Relaxed structures: Ni2AgSn6

Biaxial strain was applied to Ni2AgSn6 in the (001) plane. Positive strain is tensile. Indices refer to the conventional cell of the ordered crystal (C2/m). The atoms and the rest of the lattice relaxed, so that the only stress is the imposed one.

Ni2AgSn6 (C2/m), -0.75% biaxial strain in the (001) plane, relaxed in r2SCAN (VASP):
{"group": "C2/m", "cell": {"a": 12.844, "b": 4.157, "c": 9.161, "beta": 127.85}, "sites": [["Ag", "2a", 0, 0, 0], ["Ni", "4i", 0.0773, 0.5, 0.2573], ["Sn", "4i", 0.0257, 0, 0.6887], ["Sn", "4i", 0.1739, 0.5, 0.0521], ["Sn", "4i", 0.239, 0.5, 0.6207]]}

Ni2AgSn6 (C2/m), -0.75% biaxial strain in the (001) plane, relaxed in PBEsol (VASP):
{"group": "C2/m", "cell": {"a": 12.507, "b": 4.071, "c": 9.174, "beta": 126.89}, "sites": [["Ag", "2a", 0, 0, 0], ["Ni", "4i", 0.0827, 0.5, 0.2539], ["Sn", "4i", 0.0235, 0, 0.6863], ["Sn", "4i", 0.173, 0.5, 0.0437], ["Sn", "4i", 0.231, 0.5, 0.6173]]}

Ni2AgSn6 (C2/m), +0.75% biaxial strain in the (001) plane, relaxed in r2SCAN (VASP):
{"group": "C2/m", "cell": {"a": 13.038, "b": 4.22, "c": 9.137, "beta": 128.79}, "sites": [["Ag", "2a", 0, 0, 0], ["Ni", "4i", 0.075, 0.5, 0.2573], ["Sn", "4i", 0.0254, 0, 0.6901], ["Sn", "4i", 0.1745, 0.5, 0.057], ["Sn", "4i", 0.2411, 0.5, 0.6219]]}

Ni2AgSn6 (C2/m), +0.75% biaxial strain in the (001) plane, relaxed in PBEsol (VASP):
{"group": "C2/m", "cell": {"a": 12.696, "b": 4.132, "c": 9.107, "beta": 127.56}, "sites": [["Ag", "2a", 0, 0, 0], ["Ni", "4i", 0.0811, 0.5, 0.2542], ["Sn", "4i", 0.0228, 0, 0.6872], ["Sn", "4i", 0.1734, 0.5, 0.047], ["Sn", "4i", 0.2332, 0.5, 0.6191]]}

Ni2AgSn6 (C2/m), +1.5% biaxial strain in the (001) plane, relaxed in r2SCAN (VASP):
{"group": "C2/m", "cell": {"a": 13.135, "b": 4.251, "c": 9.128, "beta": 129.26}, "sites": [["Ag", "2a", 0, 0, 0], ["Ni", "4i", 0.0737, 0.5, 0.257], ["Sn", "4i", 0.0251, 0, 0.6909], ["Sn", "4i", 0.1749, 0.5, 0.0596], ["Sn", "4i", 0.2419, 0.5, 0.6223]]}

Ni2AgSn6 (C2/m), +1.5% biaxial strain in the (001) plane, relaxed in PBEsol (VASP):
{"group": "C2/m", "cell": {"a": 12.791, "b": 4.163, "c": 9.076, "beta": 127.93}, "sites": [["Ag", "2a", 0, 0, 0], ["Ni", "4i", 0.0803, 0.5, 0.2541], ["Sn", "4i", 0.0223, 0, 0.6876], ["Sn", "4i", 0.1737, 0.5, 0.0487], ["Sn", "4i", 0.2343, 0.5, 0.6198]]}

Ni2AgSn6 (C2/m), +1.5% biaxial strain in the (001) plane, other dimensions held, relaxed in r2SCAN (VASP):
{"group": "C2/m", "cell": {"a": 13.135, "b": 4.251, "c": 9.198, "beta": 128.72}, "sites": [["Ag", "2a", 0, 0, 0], ["Ni", "4i", 0.0747, 0.5, 0.2574], ["Sn", "4i", 0.0258, 0, 0.6918], ["Sn", "4i", 0.1734, 0.5, 0.0573], ["Sn", "4i", 0.2425, 0.5, 0.6216]]}

Ni2AgSn6 (C2/m), +1.5% biaxial strain in the (001) plane, other dimensions held, relaxed in PBEsol (VASP):
{"group": "C2/m", "cell": {"a": 12.791, "b": 4.163, "c": 9.197, "beta": 127.64}, "sites": [["Ag", "2a", 0, 0, 0], ["Ni", "4i", 0.081, 0.5, 0.2537], ["Sn", "4i", 0.0228, 0, 0.6887], ["Sn", "4i", 0.1724, 0.5, 0.0472], ["Sn", "4i", 0.2342, 0.5, 0.6183]]}
